Trigonal Sr5V5O14 from first principles

The starting structure is that of Ba5Co5O14 (C2/m), with Co replaced by V, and Ba replaced by Sr.

VASP relaxed the atoms and the lattice in PBE+U, with PBE PAW potentials (O, V_pv, Sr_sv), a 520 eV cutoff, Gaussian smearing of 0.05 eV, U = 3.25 eV on V d and 5×5×2 k-points along the computed cell's own vectors. r2SCAN was run once at that geometry, with no U, from the same starting spins. The spins are collinear and spin–orbit coupling is left out, so no moment has an orbital part. An atom's moment is the part within a sphere round it, so the atoms' moments needn't add up to the cell's. In a test, such moments on V to Ni lay typically 0.2 to 0.4 μB from measured ordered moments. In a test, a search of spin orders like the one below ended with antiparallel spins for three in four known antiferromagnets, and with parallel ones for seven in eight ferromagnets.

Computing times, on virtual CPUs of a shared Intel Xeon server
Method | k-points | Work | Runs | Total CPU time
PBE+U (VASP) | 5×5×2 | 1 cell of 24 atoms, relaxed | 14 | 4.8 h
r2SCAN (VASP) | 5×5×2 | 1 cell of 24 atoms, fixed geometry | 1 | 62 min
A total includes any relaxation, mostly from another method's geometry, and further runs for band edges, spin states, other properties or references, whose cells and meshes can differ.

A machine-learned potential finds that the relaxed structure, once disturbed, distorts and gains about 13 meV per atom or more. The PBE+U formation energy is against the pure elements, each relaxed by the same method but with no U on V. It includes the fitted corrections of Wang et al. (2021) that the Materials Project uses: −0.687 eV for each O and −1.700 eV for each V. In a test on known compounds, such values lay typically 0.05 eV per atom from measured enthalpies, and over 0.18 in one case of ten. It doesn't show whether the crystal is stable against other compounds.

The crystal is trigonal, P-3m1 (No. 164), with a = 5.744 Å, c = 11.732 Å. These and the sites are of the conventional cell, and the computed one has 24 atoms.

Element | Site | Position | Spin moment in PBE+U (μB) | Spin moment in r2SCAN (μB)
O | 6i | 0.1591, 0.3182, 0.3998 | 0.00 | 0.00
O | 6i | 0.3356, 0.1678, 0.1748 | −0.04 | −0.03
O | 2d | 1/3, 2/3, 0.0277 | −0.01 | 0.00
V | 2d | 2/3, 1/3, 0.1191 | 0.41 | 0.47
V | 2c | 0, 0, 0.2822 | 2.37 | 2.17
V | 1b | 0, 0, 1/2 | −0.81 | −0.65
Sr | 2d | 2/3, 1/3, 0.4399 | 0.00 | 0.00
Sr | 2d | 1/3, 2/3, 0.2447 | 0.01 | 0.01
Sr | 1a | 0, 0, 0 | 0.00 | 0.00

Property | Method and value
Net spin moment of the 24-atom cell | PBE+U gives 5.00 μB, r2SCAN gives 5.00 μB
Formation energy | PBE+U gives −2.847 eV/atom
Volume | PBE+U gives 13.97 Å³ per atom

In PBE+U the state given has antiparallel spins that don't cancel, and a gap at the computed k-points. Its spins started with sizes of 3 μB on V. The crystal was first relaxed from a start with parallel spins, and two other patterns of signs were then tried at that geometry. The lower lay 16 meV per atom of V below the first state, so it was relaxed in its turn and is the one given. The first had parallel spins, with a net moment of 7.00 μB for this cell. An order that wasn't tried may lie lower. The relaxation kept the symmetry of the atoms and their starting spins. Any distortions of under 0.02 Å were then averaged out. The crystal started in the space group C2/m and ended in P-3m1. That change may belong to this one state at 0 K, and need not be seen in a sample.